Cubic CsKS from first principles

CsKS was derived from CsKSe (F-43m; itself made from K2Te by substitution) by replacing Se by S.

VASP relaxed the cell in PBEsol, with PBE PAW potentials (S, K_sv, Cs_sv), a 450 eV cutoff, Gaussian smearing of 0.02 eV. That geometry also served for G0W0@PBE (ABINIT) and all-electron LDA+SOC (Elk). A copy was also relaxed with the machine-learned potential PET-OMAD-S+D3(BJ).

Computing times, on virtual CPUs of a shared server
Method | k-points | One run
PBEsol (VASP) | 6×6×6 | not given
LDA+SOC (Elk) | 6×6×6 | 7.2 min on 1 CPU
r2SCAN+D4 (VASP) | 6×6×6 | not given
HSE06@PBE (GPAW) | 3×3×3 | not given
G0W0@PBE (ABINIT) | 3×3×3 | not given
PET-OMAD-S+D3(BJ) | n/a | under 1 s on 1 CPU
One run is the wall time to compute the 3-atom cell from scratch, at fixed geometry with those k-points, plus any analysis of its bands, orbitals and charges, which differs between methods.

The G0W0@PBE k-mesh misses a band edge, which was reached by a step of 0.14 eV along the PBEsol bands. The formation energy's elemental references include the S8 molecule.

The crystal is cubic (F-43m). Its primitive cell in POSCAR format:
CsKS
1.0
0 3.8712 3.8712
3.8712 0 3.8712
3.8712 3.8712 0
K S Cs
1 1 1
Direct
0.25 0.25 0.25
0 0 0
0.75 0.75 0.75

Property | Method and value
Band gap (eV) | PBEsol gives 2.02, G0W0@PBE gives 3.55, LDA+SOC gives 1.78
Formation energy (eV/atom) | PBEsol gives −1.033, PET-OMAD-S+D3(BJ) gives −1.175
Volume per atom (Å³) | PBEsol gives 38.68, PET-OMAD-S+D3(BJ) gives 36.29
Mean static permittivity | PBEsol gives 7.2
Bulk modulus (GPa) | PBEsol gives 17, PET-OMAD-S+D3(BJ) gives 18
Harmonic-mean electron mass (m_e) | PBEsol gives 0.348, LDA+SOC gives 0.335
Mean electronic permittivity | PBEsol gives 3.42

In PBEsol the gap is indirect; the valence edge is mainly S p. Local-orbital LDA in the program CP2K disagrees on the harmonic-mean electron mass, giving 0.898 m_e.

At 0 K, PBEsol finds no imaginary vibration at the zone centre.